Relaxed structures from a DFT study of GaN (P63mc) with Be on 2.08% of the Ga sites (9.2×10²⁰ cm⁻³); periodic array of neutral dopants, at the undoped r2SCAN lattice

They can include metastable forms, forms that only their symmetry keeps from distorting, and reference structures, such as a clean host or a free molecule. Many lattices were held, and may come from another functional.

A doped cell (1 Be, 47 Ga and 48 N atoms), relaxed in r2SCAN on the undoped crystal's lattice:
96
Lattice="0 0 10.3689 0 11.0292 0 -9.5516 5.5146 0" pbc="T T T"
Ga -3.171 1.833 0
Ga -7.962 4.609 0
Ga -4.776 4.595 0.001
Ga -1.581 4.587 0
Ga -6.381 7.348 0
Ga -3.184 7.353 0.003
Ga 0 7.353 0.001
Ga -7.97 10.101 0
Ga -4.776 10.11 0.001
Ga -1.59 10.124 0
Ga -6.368 12.867 0.003
N 0 1.838 1.931
N -3.171 1.834 1.958
N -7.963 4.609 1.958
N -4.777 4.596 1.955
N -1.582 4.586 1.958
N -6.381 7.349 1.958
N -3.184 7.353 1.96
N 0 7.351 1.955
N -7.97 10.101 1.958
N -4.775 10.111 1.955
N -1.589 10.124 1.958
N -6.368 12.867 1.96
Ga -1.565 0.935 2.645
Ga 0 3.645 2.645
Ga -6.375 3.683 2.598
Ga -3.182 3.675 2.593
Ga -7.987 6.449 2.645
Ga -4.785 6.437 2.598
Ga -1.59 6.424 2.598
Ga -6.37 9.19 2.593
Ga -3.176 9.197 2.598
Ga 0 9.194 2.593
Ga -7.961 11.939 2.598
Ga -4.767 11.952 2.598
N -3.189 3.68 4.544
N -6.362 9.194 4.544
N 0 9.185 4.544
N -1.492 0.977 4.586
N 0 3.561 4.586
N -6.384 3.688 4.551
N -4.794 6.442 4.551
N -1.59 6.414 4.551
N -8.06 6.491 4.586
N -3.168 9.202 4.551
N -7.961 11.929 4.551
N -4.758 11.957 4.551
Ga -3.127 1.835 5.179
Be 0 1.838 5.195
Ga -1.561 4.548 5.179
Ga -7.986 4.646 5.179
Ga -4.779 4.598 5.184
Ga 0 7.349 5.184
Ga -6.424 7.35 5.179
Ga -3.184 7.353 5.184
Ga -7.99 10.063 5.179
Ga -4.772 10.112 5.184
Ga -1.566 10.16 5.179
Ga -6.368 12.867 5.184
N 0 1.838 7.016
N -3.183 1.841 7.136
N -4.778 4.597 7.14
N -1.593 4.593 7.136
N -6.369 7.355 7.136
N -3.184 7.353 7.14
N 0 7.351 7.14
N -7.958 10.108 7.136
N -4.774 10.111 7.14
N -1.589 10.11 7.136
N -6.368 12.867 7.14
N -7.962 15.625 7.136
Ga -1.557 0.939 7.731
Ga 0 3.636 7.731
Ga -7.995 6.454 7.731
Ga -6.374 3.681 7.775
Ga -3.182 3.675 7.775
Ga -4.783 6.437 7.775
Ga -1.591 6.426 7.775
Ga -6.369 9.19 7.775
Ga -3.177 9.196 7.775
Ga 0 9.193 7.775
Ga -7.96 11.94 7.775
Ga -4.768 11.952 7.775
N -1.586 0.922 9.704
N -6.371 3.678 9.732
N -3.183 3.676 9.733
N 0 3.67 9.704
N -7.966 6.437 9.704
N -4.778 6.436 9.732
N -1.592 6.431 9.732
N -6.368 9.191 9.733
N -3.181 9.192 9.732
N 0 9.192 9.733
N -7.959 11.945 9.732
N -4.773 11.95 9.732
Ga 0 1.838 10.36
